Relaxed structures: Ga5Al3P5As3

One point defect at a time was put into Ga5Al3P5As3: Ga vacancy (site 1 of 5); Ga vacancy (site 2 of 5); F interstitial. The perfect cell has 32 atoms. Its lattice was held, and the atoms relaxed.

A neutral Ga vacancy (site 1 of 5) in Ga5Al3P5As3 (P1), 32-atom cell, spin-polarized, relaxed in r2SCAN:
31
Lattice="0.0016 7.8249 0.0003 0.5895 -3.9126 -6.7551 -13.0986 -1.959 -0.0059" pbc="T T T"
P -11.366 -1.958 -6.649
P -11.359 1.955 -6.649
Ga -4.196 -1.962 -5.956
Ga -1.73 -1.959 -5.674
Ga -1.031 1.955 -5.726
P -7.167 -3.91 -5.162
P -7.155 0 -5.161
P -4.981 0.079 -5.03
P -4.992 3.826 -5.031
Ga -10.608 -1.964 -4.395
Ga -10.599 1.96 -4.394
Ga -8.153 -1.951 -4.17
Ga -8.135 1.953 -4.185
P -0.833 -1.957 -3.479
P -0.885 1.957 -3.414
As -11.612 -0.001 -3.298
As -11.604 3.91 -3.296
Al -4.471 -0.053 -2.702
Al -4.474 3.958 -2.704
Al -1.888 -0.05 -2.534
Al -1.891 3.963 -2.536
As -7.494 -1.959 -1.765
As -7.547 1.958 -1.78
P -5.225 1.952 -1.582
P -5.214 5.865 -1.497
Al -11.005 0 -0.895
Al -11.019 3.91 -0.9
Ga -8.51 -0.007 -0.666
Ga -8.522 3.919 -0.658
As -1.205 0.092 -0.14
As -1.212 3.819 -0.142

A neutral Ga vacancy (site 1 of 5) in Ga5Al3P5As3 (P1), 32-atom cell, spin-polarized, relaxed in PBEsol:
31
Lattice="0.0007 7.8068 -0.0006 0.5862 -3.9029 -6.7339 -13.0832 -1.9529 -0.0117" pbc="T T T"
P -11.364 -1.952 -6.634
P -11.356 1.955 -6.634
Ga -4.206 -1.954 -5.929
Ga -1.019 1.951 -5.708
Ga -1.745 -1.955 -5.64
P -7.152 -3.906 -5.15
P -7.142 0.003 -5.15
P -4.964 0.115 -5.04
P -4.974 3.788 -5.04
Ga -10.592 -1.954 -4.393
Ga -10.586 1.955 -4.392
Ga -8.139 -1.947 -4.168
Ga -8.129 1.947 -4.179
P -0.821 -1.952 -3.463
P -0.887 1.953 -3.397
As -11.597 0.001 -3.296
As -11.578 3.904 -3.294
Al -4.483 -0.067 -2.704
Al -4.486 3.967 -2.705
Al -1.899 -0.055 -2.534
Al -1.902 3.959 -2.539
As -7.484 -1.956 -1.763
As -7.532 1.954 -1.778
P -5.206 1.95 -1.579
P -5.207 5.854 -1.443
Al -10.99 0.003 -0.894
Al -11.011 3.902 -0.897
Ga -8.5 -0.007 -0.666
Ga -8.517 3.908 -0.655
As -1.214 0.104 -0.143
As -1.223 3.796 -0.146

A neutral Ga vacancy (site 2 of 5) in Ga5Al3P5As3 (P1), 32-atom cell, spin-polarized, relaxed in r2SCAN:
31
Lattice="0.0016 7.8249 0.0003 0.5895 -3.9126 -6.7551 -13.0986 -1.959 -0.0059" pbc="T T T"
P -11.399 -1.95 -6.651
P -11.412 1.94 -6.653
Ga -3.898 -1.956 -6.057
Ga -4.544 1.956 -6.089
Ga -1.429 -1.954 -5.82
P -7.203 -3.916 -5.161
P -7.21 -0.001 -5.165
P -4.981 -0.057 -4.958
P -4.972 3.967 -4.954
Ga -10.646 -1.952 -4.4
Ga -10.636 1.946 -4.41
Ga -8.183 -1.96 -4.162
Ga -8.182 1.956 -4.164
P -0.821 1.958 -3.585
P -0.847 -1.955 -3.499
As -11.634 0 -3.295
As -11.614 3.906 -3.3
Al -4.236 0.056 -2.643
Al -4.234 3.852 -2.637
Al -1.654 0.051 -2.457
Al -1.648 3.863 -2.451
As -7.546 -1.955 -1.756
As -7.554 1.95 -1.777
P -5.173 5.868 -1.667
P -5.233 1.953 -1.585
Al -11.066 -0.008 -0.881
Al -11.049 3.913 -0.892
Ga -8.562 0.009 -0.662
Ga -8.548 3.899 -0.673
As -1.219 -0.173 -0.015
As -1.205 4.09 -0.01

A neutral Ga vacancy (site 2 of 5) in Ga5Al3P5As3 (P1), 32-atom cell, spin-polarized, relaxed in PBEsol:
31
Lattice="0.0007 7.8068 -0.0006 0.5862 -3.9029 -6.7339 -13.0832 -1.9529 -0.0117" pbc="T T T"
P -11.396 -1.934 -6.629
P -11.408 1.933 -6.63
Ga -4.677 1.952 -6.083
Ga -3.909 -1.95 -6.03
Ga -1.444 -1.949 -5.796
P -7.193 -3.903 -5.146
P -7.203 -0.003 -5.148
P -4.98 -0.073 -4.932
P -4.97 3.975 -4.931
Ga -10.613 -1.949 -4.392
Ga -10.605 1.948 -4.401
Ga -8.164 -1.956 -4.155
Ga -8.158 1.954 -4.159
P -0.806 1.954 -3.636
P -0.851 -1.951 -3.488
As -11.613 0.002 -3.293
As -11.604 3.901 -3.296
Al -4.227 0.054 -2.636
Al -4.228 3.847 -2.631
Al -1.644 0.067 -2.455
Al -1.643 3.84 -2.452
As -7.531 -1.949 -1.76
As -7.549 1.944 -1.773
P -5.162 5.856 -1.678
P -5.227 1.948 -1.577
Al -11.047 -0.006 -0.877
Al -11.016 3.908 -0.894
Ga -8.544 0.003 -0.657
Ga -8.521 3.897 -0.67
As -1.208 4.112 -0.002
As -1.219 7.599 -0.004

A neutral F interstitial in Ga5Al3P5As3 (P1), 32-atom cell, relaxed in r2SCAN:
33
Lattice="0.0016 7.8249 0.0003 0.5895 -3.9126 -6.7551 -13.0986 -1.959 -0.0059" pbc="T T T"
P -11.544 -1.957 -6.537
Ga -4.041 -1.981 -5.998
Ga -4.044 1.979 -5.988
Ga -1.605 -2.015 -5.74
Ga -1.607 2.014 -5.741
P -7.205 -3.933 -5.132
P -7.172 0.016 -5.138
P -4.973 -0.004 -4.956
P -5.016 3.914 -4.942
Ga -10.623 1.95 -4.598
Ga -10.653 -1.954 -4.379
Ga -8.181 -1.951 -4.186
Ga -8.189 1.946 -4.12
P -0.829 -1.958 -3.504
P -0.835 1.958 -3.504
As -11.629 0.032 -3.384
As -11.62 3.878 -3.387
Al -4.319 0.003 -2.648
Al -4.328 3.907 -2.644
Al -1.756 -0.001 -2.491
Al -1.763 3.914 -2.498
As -7.495 -1.957 -1.798
F -10.241 1.955 -1.669
As -7.518 1.951 -1.729
P -5.213 1.951 -1.567
P -5.19 5.871 -1.567
Al -10.954 0.272 -1.016
Al -10.95 3.636 -1.016
Ga -8.511 -0.069 -0.62
Ga -8.502 3.975 -0.619
As -1.078 -0.001 -0.121
As -1.293 3.913 -0.066
P -11.85 5.865 -0.114

A neutral F interstitial in Ga5Al3P5As3 (P1), 32-atom cell, relaxed in PBEsol:
33
Lattice="0.0007 7.8068 -0.0006 0.5862 -3.9029 -6.7339 -13.0832 -1.9529 -0.0117" pbc="T T T"
P -11.539 -1.95 -6.533
Ga -4.039 -1.977 -5.974
Ga -4.044 1.977 -5.965
Ga -1.61 -2.017 -5.719
Ga -1.613 2.017 -5.723
P -7.199 -3.925 -5.109
P -7.161 0.02 -5.116
P -4.965 -0.003 -4.941
P -5.013 3.907 -4.926
Ga -10.605 1.947 -4.615
Ga -10.636 -1.946 -4.384
Ga -8.173 -1.944 -4.183
Ga -8.185 1.941 -4.105
P -0.819 -1.952 -3.495
P -0.827 1.952 -3.497
As -11.606 0.04 -3.39
As -11.594 3.866 -3.393
Al -4.312 0.007 -2.635
Al -4.319 3.896 -2.632
Al -1.756 -0.001 -2.491
Al -1.759 3.905 -2.497
As -7.488 -1.953 -1.794
As -7.524 1.947 -1.712
F -10.21 1.951 -1.674
P -5.217 1.948 -1.558
P -5.185 5.859 -1.56
Al -10.953 0.259 -1.013
Al -10.948 3.643 -1.013
Ga -8.512 -0.075 -0.613
Ga -8.503 3.972 -0.611
As -1.079 -0.001 -0.123
As -1.307 3.903 -0.064
P -11.835 5.854 -0.148
